Crystal record: Cs3Rb2CuSbP (R3m)

This crystal was modelled from Cs3Rb2CuSb2 (R-3m) by replacing 50% of the Sb by Bi in an ordered pattern, then replacing Bi by P.

The geometry is from HSE06 (VASP, 500 eV cutoff) under symmetry constraints. Single-point runs followed with G0W0@HSE06 (VASP). Values from r2SCAN (VASP) follow a separate relaxation.

Computing times, on virtual CPUs of a shared Intel Xeon server
Method | k-points | One run
HSE06 (VASP) | 3×3×3 | 6 min on 12 CPUs
r2SCAN (VASP) | 5×5×5 | 4.7 min on 4 CPUs
revTPSS (VASP) | 5×5×5 | 11 min on 2 CPUs
HLE17 (VASP) | 5×5×5 | 11 min on 2 CPUs
LC-ωPBE (VASP) | 3×3×3 | 5.5 min on 8 CPUs
G0W0@HSE06 (VASP) | 2×2×2 | 23 min on 16 CPUs
evGW@r2SCAN (VASP) | 2×2×2 | 12 min on 16 CPUs
One run is the wall time to compute the 8-atom cell from scratch, at fixed geometry with those k-points, plus any analysis of its bands, orbitals and charges, which differs between methods. Semilocal runs correct the energies, forces and stresses of HSE06 (VASP) for a coarse k-mesh, and a single run's time leaves them out.

The G0W0@HSE06 gap is rough, as its basis and k-mesh aren't fully converged. Spin-orbit coupling is left out of the properties listed below, though the crystal holds Sb. The formation energy's elemental references include orthorhombic P. The HSE06 k-mesh is coarse, which can put its gap about 0.05 eV off.

Method | Band gap (eV) | Formation energy (eV/atom) | Volume per atom (Å³) | Harmonic-mean electron mass (m_e)
HSE06 | 1.58 | −0.333 | 39.36 | 0.217
G0W0@HSE06 | 2.02 | n/a | n/a | n/a
r2SCAN | 1.42 | −0.426 | 38.79 | 0.241

In HSE06 the gap is indirect. evGW@r2SCAN tends to overestimate gaps. The self-consistent evGW@r2SCAN in the program VASP gives a band gap of 2.14 eV. LC-ωPBE typically makes a semiconductor's gap 4.5 eV too wide. The hybrid LC-ωPBE in the program VASP disagrees on the band gap, giving 5.97 eV. Local-orbital PBEsol in the program SIESTA disagrees on the band gap, giving 0.78 eV.

At 0 K, the machine-learned potential PET-OMat-S finds no imaginary vibration in a supercell of 32 atoms.

The crystal is trigonal (R3m). Its primitive cell in extended XYZ format, in Å:
8
Lattice="-3.1151 5.3955 0 3.1151 5.3955 0 -3.1151 -1.7985 -9.367" pbc="T T T"
Cu -3.115 1.799 -4.945
Rb 0 3.597 -1.226
Rb -3.115 5.396 -7.869
P -3.115 1.799 -7.154
Sb 0 7.194 -2.361
Cs 0 3.597 -9.299
Cs 0 3.597 -5.398
Cs -3.115 5.396 -3.9